Relaxed structures: CsAgCl2

In CsAgCl2, every Ag atom was replaced by Li or Cu. Each began in the structure of CsAgCl2, and the atoms and the lattice relaxed within its symmetry.

CsAgCl2 (P4/nmm), relaxed in r2SCAN (VASP):
{"group": "P4/nmm", "origin": 2, "cell": {"a": 5.063, "c": 9.859}, "sites": [["Ag", "2c", 0.25, 0.25, 0.9008], ["Cl", "2a", 0.25, 0.75, 0], ["Cl", "2c", 0.25, 0.25, 0.6453], ["Cs", "2c", 0.25, 0.25, 0.2947]]}

CsAgCl2 (P4/nmm), relaxed in LDA (GPAW):
{"group": "P4/nmm", "origin": 2, "cell": {"a": 4.848, "c": 9.518}, "sites": [["Ag", "2c", 0.25, 0.25, 0.8944], ["Cl", "2a", 0.25, 0.75, 0], ["Cl", "2c", 0.25, 0.25, 0.639], ["Cs", "2c", 0.25, 0.25, 0.2921]]}

CsAgCl2 (P4/nmm), relaxed in rev-vdW-DF2 (CP2K):
{"group": "P4/nmm", "origin": 2, "cell": {"a": 5.038, "c": 9.866}, "sites": [["Ag", "2c", 0.25, 0.25, 0.8976], ["Cl", "2a", 0.25, 0.75, 0], ["Cl", "2c", 0.25, 0.25, 0.6424], ["Cs", "2c", 0.25, 0.25, 0.294]]}

CsLiCl2 (P4/nmm), relaxed in r2SCAN (VASP):
{"group": "P4/nmm", "origin": 2, "cell": {"a": 4.9, "c": 9.458}, "sites": [["Cl", "2a", 0.25, 0.75, 0], ["Cl", "2c", 0.25, 0.25, 0.6713], ["Cs", "2c", 0.25, 0.25, 0.3019], ["Li", "2c", 0.25, 0.25, 0.9181]]}

CsLiCl2 (P4/nmm), relaxed in LDA (GPAW):
{"group": "P4/nmm", "origin": 2, "cell": {"a": 4.746, "c": 9.115}, "sites": [["Cl", "2a", 0.25, 0.75, 0], ["Cl", "2c", 0.25, 0.25, 0.6662], ["Cs", "2c", 0.25, 0.25, 0.3006], ["Li", "2c", 0.25, 0.25, 0.9181]]}

CsLiCl2 (P4/nmm), relaxed in rev-vdW-DF2 (CP2K):
{"group": "P4/nmm", "origin": 2, "cell": {"a": 4.893, "c": 9.439}, "sites": [["Cl", "2a", 0.25, 0.75, 0], ["Cl", "2c", 0.25, 0.25, 0.67], ["Cs", "2c", 0.25, 0.25, 0.3025], ["Li", "2c", 0.25, 0.25, 0.9183]]}

CsCuCl2 (P4/nmm), unstable to distortion according to a learned potential, relaxed in PBEsol (VASP):
{"group": "P4/nmm", "origin": 2, "cell": {"a": 4.754, "c": 9.316}, "sites": [["Cl", "2a", 0.25, 0.75, 0], ["Cl", "2c", 0.25, 0.25, 0.6668], ["Cs", "2c", 0.25, 0.25, 0.2921], ["Cu", "2c", 0.25, 0.25, 0.9077]]}

CsCuCl2 (P4/nmm), unstable to distortion according to a learned potential, relaxed in LDA (GPAW):
{"group": "P4/nmm", "origin": 2, "cell": {"a": 4.664, "c": 9.089}, "sites": [["Cl", "2a", 0.25, 0.75, 0], ["Cl", "2c", 0.25, 0.25, 0.6622], ["Cs", "2c", 0.25, 0.25, 0.293], ["Cu", "2c", 0.25, 0.25, 0.9068]]}

CsCuCl2 (P4/nmm), unstable to distortion according to a learned potential, relaxed in rev-vdW-DF2 (CP2K):
{"group": "P4/nmm", "origin": 2, "cell": {"a": 4.829, "c": 9.426}, "sites": [["Cl", "2a", 0.25, 0.75, 0], ["Cl", "2c", 0.25, 0.25, 0.6629], ["Cs", "2c", 0.25, 0.25, 0.2928], ["Cu", "2c", 0.25, 0.25, 0.9046]]}
